Relaxed structures: Cu2O

Films of Cu2O with (111) faces were cut to different thicknesses. Each has the bulk's composition, and bare surfaces. The in-plane lattice was held at the bulk's, and all atoms relaxed.

The (111) surface of Cu2O (Pn-3m), 4.9 Å film, relaxed in r2SCAN (VASP):
12
Lattice="6.0199 0 0 -3.01 5.2134 0 0 0 16.665" pbc="T T F"
O 3.01 1.738 6.378
Cu 1.552 0.896 7.04
Cu 4.468 0.896 7.04
Cu 3.01 3.421 7.04
Cu 0 3.476 7.273
O 0 0 7.492
O 0 3.476 9.173
Cu 0 0 9.392
Cu 3.01 0.055 9.625
Cu 1.552 2.579 9.625
Cu 4.468 2.579 9.625
O 3.01 1.738 10.287

The (111) surface of Cu2O (Pn-3m), 7.3 Å film, relaxed in r2SCAN (VASP) (doubtful):
18
Lattice="6.0199 0 0 -3.01 5.2134 0 0 0 19.1083" pbc="T T F"
O 3.01 1.738 6.483
Cu 0 3.476 7.09
Cu 1.55 0.895 7.166
Cu 4.47 0.895 7.166
Cu 3.01 3.423 7.166
O 0 0 7.681
O 0 3.476 8.964
Cu 0 0 9.554
Cu 3.01 0 9.554
Cu -1.505 2.607 9.554
Cu 1.505 2.607 9.554
O 3.01 1.738 10.145
O 0 0 11.427
Cu 0 1.79 11.942
Cu -1.46 4.318 11.942
Cu 1.46 4.318 11.942
Cu 3.01 1.738 12.018
O 0 3.476 12.625

The (111) surface of Cu2O (Pn-3m), 9.8 Å film, relaxed in r2SCAN (VASP):
24
Lattice="6.0199 0 0 -3.01 5.2134 0 0 0 21.5516" pbc="T T F"
O 3.01 1.738 6.431
Cu 1.554 0.897 7.11
Cu 4.466 0.897 7.11
Cu 3.01 3.419 7.11
Cu 0 3.476 7.13
O 0 0 7.584
O 0 3.476 9.008
Cu 0 0 9.444
Cu 3.01 0.003 9.621
Cu 1.507 2.605 9.621
Cu 4.513 2.605 9.621
O 3.01 1.738 10.255
O 0 0 11.296
Cu 0 1.735 11.93
Cu -1.507 4.346 11.93
Cu 1.507 4.346 11.93
Cu 3.01 1.738 12.108
O 0 3.476 12.544
O 3.01 1.738 13.967
Cu 1.456 0.84 14.442
Cu 4.564 0.84 14.442
Cu 0 3.476 14.421
Cu 3.01 3.533 14.442
O 0 0 15.12

The (111) surface of Cu2O (Pn-3m), 12.2 Å film, relaxed in r2SCAN (VASP):
30
Lattice="6.0199 0 0 -3.01 5.2134 0 0 0 23.9949" pbc="T T F"
O 3.01 1.738 6.437
Cu 1.551 0.896 7.113
Cu 4.469 0.896 7.113
Cu 3.01 3.422 7.113
Cu 0 3.476 7.103
O 0 0 7.609
O 0 3.476 8.983
Cu 0 0 9.474
Cu -1.5 2.61 9.585
Cu 1.5 2.61 9.585
Cu 0 5.208 9.585
O 3.01 1.738 10.163
O 0 0 11.333
Cu 0 1.738 11.997
Cu 3.01 1.738 11.997
Cu -1.505 4.345 11.997
Cu 1.505 4.345 11.997
O 0 3.476 12.662
O 3.01 1.738 13.832
Cu 1.5 0.866 14.41
Cu 4.52 0.866 14.41
Cu 3.01 3.481 14.41
Cu 0 3.476 14.521
O 0 0 15.012
O 0 3.476 16.386
Cu 0 0 16.892
Cu 3.01 0.053 16.882
Cu 1.551 2.58 16.882
Cu 4.469 2.58 16.882
O 3.01 1.738 17.558
